Relaxed structures: MgMoO4

In MgMoO4, one O atom in 24 (2-fold site) was replaced by N, F or S. All runs used one cell of 36 atoms, in which the atoms and the lattice relaxed.

MgMoO4 (C2/c), relaxed in r2SCAN+D3(BJ):
{"group": "C2/c", "cell": {"a": 6.274, "b": 12.065, "c": 4.828, "beta": 130.01}, "sites": [["Mg", "4e", 0, 0.0895, 0.25], ["Mo", "4e", 0, 0.4012, 0.75], ["O", "8f", 0.2175, 0.3183, 0.7324], ["O", "8f", 0.244, 0.4587, 0.2203]]}

N substituting for O (2-fold site) in MgMoO4 (C2/c), 1 in 24, spin-polarized, relaxed in r2SCAN+D3(BJ):
36
Lattice="-0.0204 -6.0138 -3.7096 -0.0443 5.9896 -3.6705 9.4357 -0.031 -3.6936" pbc="T T T"
O 5.502 0.458 -8.411
Mg 7.025 -1.121 -8.299
O 8.715 -2.249 -8.19
O 8.515 0.482 -8.199
O 3.94 -0.525 -6.561
Mg 8.628 -4.913 -6.492
Mo 5.477 -4.839 -6.478
O 6.893 -3.837 -6.545
Mg 5.474 1.053 -6.457
Mo 2.334 1.167 -6.455
Mo 8.6 1.167 -6.467
O 3.752 2.167 -6.525
O 7.101 5.476 -6.549
O 4.057 -3.845 -6.428
O 7.187 2.175 -6.373
O 0.694 -0.544 -6.336
O 6.988 -0.514 -6.344
N 2.178 -2.31 -4.746
O 8.491 -2.22 -4.694
O 2.398 0.488 -4.727
O 8.706 0.464 -4.727
O 5.313 3.793 -4.662
Mo 0.724 -1.235 -4.611
Mo 7.073 -1.217 -4.609
Mg 3.933 -1.099 -4.596
Mo 3.889 4.785 -4.59
Mg 0.735 4.899 -4.601
O 2.284 -5.54 -4.516
O 5.653 -2.216 -4.543
O 5.428 0.467 -4.501
O 2.467 3.786 -4.526
O 0.83 -0.527 -2.886
O 0.595 2.177 -2.865
Mg 2.332 1.091 -2.764
O 0.951 -3.819 -2.734
O 3.86 -0.509 -2.651

N substituting for O (2-fold site) in MgMoO4 (C2/c), 1 in 24, spin-polarized, relaxed in rVV10:
36
Lattice="-0.0174 -6.0759 -3.7373 -0.045 6.0511 -3.6973 9.5913 -0.0341 -3.7252" pbc="T T T"
O 5.603 0.466 -8.475
Mg 7.147 -1.163 -8.364
O 8.654 0.491 -8.265
O 8.858 -2.297 -8.25
O 7.005 -3.865 -6.604
O 4.014 -0.539 -6.61
O 3.818 2.201 -6.585
O 7.229 5.524 -6.601
Mo 5.566 -4.877 -6.528
Mg 8.771 -4.931 -6.547
O 4.125 -3.872 -6.465
Mg 5.567 1.085 -6.508
Mo 2.377 1.193 -6.503
Mo 8.743 1.194 -6.519
O 0.708 -0.561 -6.387
O 7.097 -0.524 -6.395
O 7.307 2.21 -6.419
N 2.205 -2.34 -4.781
O 2.45 0.504 -4.761
O 8.859 0.474 -4.765
O 8.631 -2.258 -4.744
O 5.401 3.817 -4.704
O 2.32 -5.594 -4.551
O 5.749 -2.253 -4.573
Mo 0.736 -1.268 -4.642
Mo 7.191 -1.245 -4.646
Mg 3.995 -1.143 -4.632
O 2.51 3.809 -4.555
Mo 3.953 4.818 -4.625
Mg 0.748 4.924 -4.635
O 5.507 0.476 -4.537
O 0.858 -0.539 -2.902
O 0.607 2.214 -2.895
Mg 2.369 1.127 -2.783
O 0.97 -3.845 -2.746
O 3.917 -0.523 -2.675

S substituting for O (2-fold site) in MgMoO4 (C2/c), 1 in 24, relaxed in r2SCAN+D3(BJ):
36
Lattice="-0.0407 -6.4779 -3.663 -0.0176 6.523 -3.7356 9.4152 0.0405 -3.7105" pbc="T T T"
Mg 8.569 1.157 -10.175
O 5.495 0.62 -8.433
O 8.665 -2.107 -8.313
Mg 6.983 -0.963 -8.336
O 8.481 0.591 -8.227
O 3.958 -0.428 -6.599
O 7.08 6.083 -6.625
O 4.037 -4.246 -6.477
O 6.878 -4.203 -6.487
Mg 5.461 1.173 -6.475
Mo 8.576 1.264 -6.493
Mo 5.473 -5.218 -6.441
O 0.667 -0.461 -6.363
O 6.993 -0.432 -6.374
Mo 2.295 1.22 -6.437
O 3.711 2.228 -6.414
O 7.178 2.295 -6.432
O 0.874 2.212 -6.322
S 2.268 -2.669 -4.754
O 8.482 -2.145 -4.663
O 2.375 0.466 -4.722
O 8.67 0.566 -4.744
O 5.333 4.358 -4.717
Mo 3.912 5.355 -4.67
O 5.654 -2.144 -4.597
Mo 0.695 -1.199 -4.633
Mo 7.067 -1.137 -4.635
Mg 3.995 -0.911 -4.629
O 2.499 4.345 -4.633
O 2.252 -5.96 -4.465
O 5.46 0.566 -4.533
O 0.798 -0.506 -2.894
O 0.596 2.193 -2.886
Mg 2.332 1.086 -2.774
O 3.879 -0.447 -2.663
Mg 0.783 -1.06 -0.929

S substituting for O (2-fold site) in MgMoO4 (C2/c), 1 in 24, relaxed in rVV10:
36
Lattice="-0.0332 -6.5041 -3.6974 -0.0169 6.5439 -3.7609 9.5746 0.0326 -3.7521" pbc="T T T"
O 5.605 0.629 -8.507
O 8.817 -2.158 -8.388
Mg 7.108 -1.008 -8.414
O 8.618 0.596 -8.304
O 4.038 -0.45 -6.658
O 7.207 6.087 -6.683
O 7.006 -4.196 -6.562
Mo 8.721 1.285 -6.554
Mg 8.74 -5.365 -6.506
Mo 5.578 -5.222 -6.505
O 4.117 -4.246 -6.534
Mo 2.338 1.238 -6.49
Mg 5.559 1.205 -6.534
O 3.781 2.253 -6.478
O 7.301 2.328 -6.48
O 0.677 -0.477 -6.418
O 7.113 -0.455 -6.436
O 0.896 2.242 -6.369
S 2.311 -2.703 -4.812
O 2.431 0.475 -4.759
O 8.822 0.574 -4.791
O 5.421 4.339 -4.765
O 8.627 -2.19 -4.717
Mo 0.71 -1.231 -4.671
Mo 7.192 -1.173 -4.683
Mg 4.073 -0.934 -4.669
O 2.542 4.326 -4.661
Mo 3.976 5.341 -4.706
O 5.754 -2.185 -4.636
O 5.55 0.57 -4.578
O 2.288 -5.98 -4.507
O 0.824 -0.526 -2.92
O 0.609 2.221 -2.913
Mg 2.372 1.108 -2.798
O 3.939 -0.463 -2.684
Mg 0.797 -1.096 -0.938
